Relaxed structures: ZrRuPtSi2

In ZrRuPtSi2, every Zr atom was replaced by Ti or Hf. Each began in the structure of ZrRuPtSi2, and the atoms and the lattice relaxed within its symmetry.

ZrRuPtSi2 (I-4m2), relaxed in PBEsol:
{"group": "I-4m2", "cell": {"a": 3.936, "c": 9.915}, "sites": [["Pt", "2c", 0, 0.5, 0.25], ["Ru", "2d", 0, 0.5, 0.75], ["Si", "4e", 0, 0, 0.3842], ["Zr", "2a", 0, 0, 0]]}

TiRuPtSi2 (I-4m2), relaxed in PBEsol:
{"group": "I-4m2", "cell": {"a": 3.904, "c": 9.794}, "sites": [["Pt", "2c", 0, 0.5, 0.25], ["Ru", "2d", 0, 0.5, 0.75], ["Si", "4e", 0, 0, 0.3848], ["Ti", "2a", 0, 0, 0]]}

TiRuPtSi2 (I-4m2), relaxed in r2SCAN:
{"group": "I-4m2", "cell": {"a": 3.924, "c": 9.8}, "sites": [["Pt", "2c", 0, 0.5, 0.25], ["Ru", "2d", 0, 0.5, 0.75], ["Si", "4e", 0, 0, 0.3845], ["Ti", "2a", 0, 0, 0]]}

TiRuPtSi2 (I-4m2), held on the lattice of ZrRuPtSi2, relaxed in PBEsol:
{"group": "I-4m2", "cell": {"a": 3.936, "c": 9.915}, "sites": [["Pt", "2c", 0, 0.5, 0.25], ["Ru", "2d", 0, 0.5, 0.75], ["Si", "4e", 0, 0, 0.3843], ["Ti", "2a", 0, 0, 0]]}

TiRuPtSi2 (I-4m2), held on the lattice of ZrRuPtSi2, relaxed in r2SCAN:
{"group": "I-4m2", "cell": {"a": 3.958, "c": 9.932}, "sites": [["Pt", "2c", 0, 0.5, 0.25], ["Ru", "2d", 0, 0.5, 0.75], ["Si", "4e", 0, 0, 0.3839], ["Ti", "2a", 0, 0, 0]]}
